Relaxed structures: SbP

In SbP at 0.5 GPa, every Sb atom was replaced by As or Bi. Each began in the structure of SbP, and the atoms and the lattice relaxed at 0.5 GPa within its symmetry.

SbP (C2/m), at 0.5 GPa, relaxed in mBEEF (VASP):
{"group": "C2/m", "cell": {"a": 11.858, "b": 3.174, "c": 6.062, "beta": 106.65}, "sites": [["P", "4i", 0.2342, 0, 0.3711], ["Sb", "4i", 0.009, 0, 0.2583]]}

AsP (C2/m), at 0.5 GPa, relaxed in r2SCAN (VASP):
{"group": "C2/m", "cell": {"a": 11.097, "b": 3.039, "c": 5.471, "beta": 103.73}, "sites": [["As", "4i", 0.0135, 0, 0.2747], ["P", "4i", 0.2301, 0, 0.3535]]}

AsP (C2/m), at 0.5 GPa, relaxed in PBEsol (VASP):
{"group": "C2/m", "cell": {"a": 10.74, "b": 3.001, "c": 5.306, "beta": 102.93}, "sites": [["As", "4i", 0.0123, 0, 0.2556], ["P", "4i", 0.2365, 0, 0.3464]]}

AsP (C2/m), at 0.5 GPa, relaxed in mBEEF (VASP) (doubtful: it relaxed to a cell whose proportions differ from the given one's by over 8%):
{"group": "C2/m", "cell": {"a": 11.128, "b": 3.049, "c": 6.16, "beta": 106.2}, "sites": [["As", "4i", 0.0068, 0, 0.306], ["P", "4i", 0.2236, 0, 0.371]]}

BiP (C2/m), at 0.5 GPa, relaxed in PBEsol (VASP):
{"group": "C2/m", "cell": {"a": 11.192, "b": 3.228, "c": 6.381, "beta": 110.12}, "sites": [["Bi", "4i", 0.023, 0, 0.762], ["P", "4i", 0.2327, 0, 0.3754]]}

BiP (C2/m), at 0.5 GPa, relaxed in mBEEF (VASP):
{"group": "C2/m", "cell": {"a": 12.13, "b": 3.25, "c": 6.375, "beta": 106.75}, "sites": [["Bi", "4i", 0.0068, 0, 0.2561], ["P", "4i", 0.2364, 0, 0.3796]]}
